Relaxed structures: Pd2Al

In Pd2Al, every Pd atom was replaced by Co or Au. Each began in the structure of Pd2Al, and the atoms and the lattice relaxed within its symmetry.

Pd2Al (P63/mmc), unstable to distortion according to a learned potential, relaxed in BEEF-vdW (VASP):
{"group": "P6_3/mmc", "cell": {"a": 4.342, "c": 5.553}, "sites": [["Al", "2d", "1/3", "2/3", 0.75], ["Pd", "2a", 0, 0, 0], ["Pd", "2c", "1/3", "2/3", 0.25]]}

Co2Al (P63/mmc), spin-polarized, unstable to distortion according to a learned potential, relaxed in PBEsol (Quantum ESPRESSO):
{"group": "P6_3/mmc", "cell": {"a": 4.022, "c": 4.806}, "sites": [["Al", "2d", "1/3", "2/3", 0.75], ["Co", "2a", 0, 0, 0], ["Co", "2c", "1/3", "2/3", 0.25]]}

Co2Al (P63/mmc), spin-polarized, unstable to distortion according to a learned potential, relaxed in BEEF-vdW (VASP):
{"group": "P6_3/mmc", "cell": {"a": 4.089, "c": 4.859}, "sites": [["Al", "2d", "1/3", "2/3", 0.75], ["Co", "2a", 0, 0, 0], ["Co", "2c", "1/3", "2/3", 0.25]]}

Au2Al (P63/mmc), unstable to distortion according to a learned potential, relaxed in r2SCAN (VASP):
{"group": "P6_3/mmc", "cell": {"a": 4.514, "c": 5.628}, "sites": [["Al", "2d", "1/3", "2/3", 0.75], ["Au", "2a", 0, 0, 0], ["Au", "2c", "1/3", "2/3", 0.25]]}

Au2Al (P63/mmc), unstable to distortion according to a learned potential, relaxed in BEEF-vdW (VASP):
{"group": "P6_3/mmc", "cell": {"a": 4.598, "c": 5.714}, "sites": [["Al", "2d", "1/3", "2/3", 0.75], ["Au", "2a", 0, 0, 0], ["Au", "2c", "1/3", "2/3", 0.25]]}

Co2Al (P63/mmc), held on the lattice of Pd2Al, spin-polarized, relaxed in r2SCAN (VASP):
{"group": "P6_3/mmc", "cell": {"a": 4.281, "c": 5.476}, "sites": [["Al", "2d", "1/3", "2/3", 0.75], ["Co", "2a", 0, 0, 0], ["Co", "2c", "1/3", "2/3", 0.25]]}

Co2Al (P63/mmc), held on the lattice of Pd2Al, spin-polarized, relaxed in PBEsol (Quantum ESPRESSO):
{"group": "P6_3/mmc", "cell": {"a": 4.265, "c": 5.444}, "sites": [["Al", "2d", "1/3", "2/3", 0.75], ["Co", "2a", 0, 0, 0], ["Co", "2c", "1/3", "2/3", 0.25]]}

Co2Al (P63/mmc), held on the lattice of Pd2Al, spin-polarized, relaxed in BEEF-vdW (VASP):
{"group": "P6_3/mmc", "cell": {"a": 4.342, "c": 5.553}, "sites": [["Al", "2d", "1/3", "2/3", 0.75], ["Co", "2a", 0, 0, 0], ["Co", "2c", "1/3", "2/3", 0.25]]}
